Relaxed structures: SnMoS4

Biaxial strain was applied to SnMoS4 in the (0001) plane. Positive strain is tensile. The atoms and the rest of the lattice relaxed, so that the only stress is the imposed one.

SnMoS4 (P-6m2), -2.4% biaxial strain in the (0001) plane, relaxed in rev-vdW-DF2 (VASP):
{"group": "P-6m2", "cell": {"a": 3.305, "c": 12.203}, "sites": [["Mo", "1e", "2/3", "1/3", 0], ["S", "2h", "1/3", "2/3", 0.1251], ["S", "2i", "2/3", "1/3", 0.3637], ["Sn", "1d", "1/3", "2/3", 0.5]]}

SnMoS4 (P-6m2), -1.2% biaxial strain in the (0001) plane, relaxed in rev-vdW-DF2 (VASP):
{"group": "P-6m2", "cell": {"a": 3.345, "c": 12.142}, "sites": [["Mo", "1e", "2/3", "1/3", 0], ["S", "2h", "1/3", "2/3", 0.1247], ["S", "2i", "2/3", "1/3", 0.3636], ["Sn", "1d", "1/3", "2/3", 0.5]]}

SnMoS4 (P-6m2), +1.2% biaxial strain in the (0001) plane, relaxed in rev-vdW-DF2 (VASP):
{"group": "P-6m2", "cell": {"a": 3.427, "c": 12.008}, "sites": [["Mo", "1e", "2/3", "1/3", 0], ["S", "2h", "1/3", "2/3", 0.1242], ["S", "2i", "2/3", "1/3", 0.3632], ["Sn", "1d", "1/3", "2/3", 0.5]]}

SnMoS4 (P-6m2), +2.4% biaxial strain in the (0001) plane, relaxed in rev-vdW-DF2 (VASP):
{"group": "P-6m2", "cell": {"a": 3.467, "c": 11.938}, "sites": [["Mo", "1e", "2/3", "1/3", 0], ["S", "2h", "1/3", "2/3", 0.124], ["S", "2i", "2/3", "1/3", 0.3629], ["Sn", "1d", "1/3", "2/3", 0.5]]}

SnMoS4 (P-6m2), +2.4% biaxial strain in the (0001) plane, other dimensions held, relaxed in rev-vdW-DF2 (VASP):
{"group": "P-6m2", "cell": {"a": 3.467, "c": 12.082}, "sites": [["Mo", "1e", "2/3", "1/3", 0], ["S", "2h", "1/3", "2/3", 0.1227], ["S", "2i", "2/3", "1/3", 0.3645], ["Sn", "1d", "1/3", "2/3", 0.5]]}
